Relaxed structures: Os2Sb2TeS

A uniaxial stress strained Os2Sb2TeS along [010]. Positive strain is tensile. Indices refer to the conventional cell of the ordered crystal (P-1). The atoms and the rest of the lattice relaxed, so that the only stress is the imposed one.

Os2Sb2TeS (P-1), relaxed in r2SCAN (VASP):
{"group": "P-1", "cell": {"a": 6.384, "b": 6.477, "c": 6.519, "alpha": 67.07, "beta": 87.79, "gamma": 88.05}, "sites": [["Os", "2i", 0.0126, 0.2164, 0.7902], ["Os", "2i", 0.4996, 0.7894, 0.6928], ["S", "2i", 0.3671, 0.1434, 0.6771], ["Sb", "2i", 0.1447, 0.6351, 0.6141], ["Sb", "2i", 0.368, 0.6496, 0.1239], ["Te", "2i", 0.1357, 0.1566, 0.1821]]}

Os2Sb2TeS (P-1), -1.2% uniaxial strain along [010], relaxed in r2SCAN (VASP):
{"group": "P-1", "cell": {"a": 6.399, "b": 6.401, "c": 6.513, "alpha": 87.83, "beta": 67.56, "gamma": 88.08}, "sites": [["Os", "2i", 0.2111, 0.5004, 0.3079], ["Os", "2i", 0.2169, 0.0125, 0.7909], ["S", "2i", 0.1446, 0.3669, 0.6771], ["Sb", "2i", 0.3487, 0.6315, 0.8773], ["Sb", "2i", 0.3634, 0.8547, 0.3881], ["Te", "2i", 0.1586, 0.1362, 0.1815]]}

Os2Sb2TeS (P-1), -1.2% uniaxial strain along [010], relaxed in PBEsol (VASP):
{"group": "P-1", "cell": {"a": 6.362, "b": 6.366, "c": 6.482, "alpha": 87.64, "beta": 67.3, "gamma": 87.92}, "sites": [["Os", "2i", 0.2105, 0.5003, 0.3096], ["Os", "2i", 0.2149, 0.0149, 0.7914], ["S", "2i", 0.1441, 0.3652, 0.6781], ["Sb", "2i", 0.3473, 0.6315, 0.8778], ["Sb", "2i", 0.3646, 0.852, 0.3896], ["Te", "2i", 0.1607, 0.1364, 0.1821]]}

Os2Sb2TeS (P-1), -2.4% uniaxial strain along [010], relaxed in r2SCAN (VASP):
{"group": "P-1", "cell": {"a": 6.321, "b": 6.418, "c": 6.509, "alpha": 87.87, "beta": 68.06, "gamma": 88.11}, "sites": [["Os", "2i", 0.2116, 0.5003, 0.3086], ["Os", "2i", 0.2174, 0.0125, 0.7917], ["S", "2i", 0.146, 0.3666, 0.6771], ["Sb", "2i", 0.347, 0.6311, 0.8787], ["Sb", "2i", 0.3617, 0.854, 0.3905], ["Te", "2i", 0.1608, 0.1365, 0.181]]}

Os2Sb2TeS (P-1), -2.4% uniaxial strain along [010], relaxed in PBEsol (VASP):
{"group": "P-1", "cell": {"a": 6.285, "b": 6.384, "c": 6.477, "alpha": 87.66, "beta": 67.83, "gamma": 87.94}, "sites": [["Os", "2i", 0.2112, 0.5001, 0.3104], ["Os", "2i", 0.2154, 0.0149, 0.7921], ["S", "2i", 0.1454, 0.3649, 0.6781], ["Sb", "2i", 0.3454, 0.6311, 0.8793], ["Sb", "2i", 0.3629, 0.8513, 0.3922], ["Te", "2i", 0.1629, 0.1368, 0.1815]]}

Os2Sb2TeS (P-1), -3.6% uniaxial strain along [010], relaxed in r2SCAN (VASP):
{"group": "P-1", "cell": {"a": 6.243, "b": 6.436, "c": 6.505, "alpha": 87.9, "beta": 68.57, "gamma": 88.12}, "sites": [["Os", "2i", 0.2122, 0.5002, 0.3094], ["Os", "2i", 0.218, 0.0124, 0.7925], ["S", "2i", 0.1474, 0.3664, 0.6771], ["Sb", "2i", 0.3451, 0.6308, 0.8803], ["Sb", "2i", 0.3601, 0.8533, 0.393], ["Te", "2i", 0.1631, 0.1369, 0.1805]]}

Os2Sb2TeS (P-1), -3.6% uniaxial strain along [010], relaxed in PBEsol (VASP):
{"group": "P-1", "cell": {"a": 6.208, "b": 6.403, "c": 6.474, "alpha": 87.69, "beta": 68.35, "gamma": 87.95}, "sites": [["Os", "2i", 0.2118, 0.4999, 0.3112], ["Os", "2i", 0.216, 0.0148, 0.793], ["S", "2i", 0.1467, 0.3644, 0.678], ["Sb", "2i", 0.3433, 0.6307, 0.881], ["Sb", "2i", 0.3611, 0.8505, 0.395], ["Te", "2i", 0.1654, 0.1372, 0.181]]}

Os2Sb2TeS (P-1), -3.6% uniaxial strain along [010], other dimensions held, relaxed in r2SCAN (VASP):
{"group": "P-1", "cell": {"a": 6.243, "b": 6.385, "c": 6.484, "alpha": 87.84, "beta": 67.82, "gamma": 88.13}, "sites": [["Os", "2i", 0.2122, 0.5001, 0.3091], ["Os", "2i", 0.2169, 0.0129, 0.7925], ["S", "2i", 0.1474, 0.3662, 0.6777], ["Sb", "2i", 0.3447, 0.6303, 0.8793], ["Sb", "2i", 0.3603, 0.8531, 0.3923], ["Te", "2i", 0.1638, 0.1363, 0.1807]]}

Os2Sb2TeS (P-1), -3.6% uniaxial strain along [010], other dimensions held, relaxed in PBEsol (VASP):
{"group": "P-1", "cell": {"a": 6.208, "b": 6.349, "c": 6.45, "alpha": 87.66, "beta": 67.57, "gamma": 87.98}, "sites": [["Os", "2i", 0.212, 0.4999, 0.3107], ["Os", "2i", 0.2149, 0.0151, 0.793], ["S", "2i", 0.1467, 0.3646, 0.6788], ["Sb", "2i", 0.3428, 0.6302, 0.8799], ["Sb", "2i", 0.3615, 0.8504, 0.3941], ["Te", "2i", 0.1662, 0.1365, 0.1813]]}
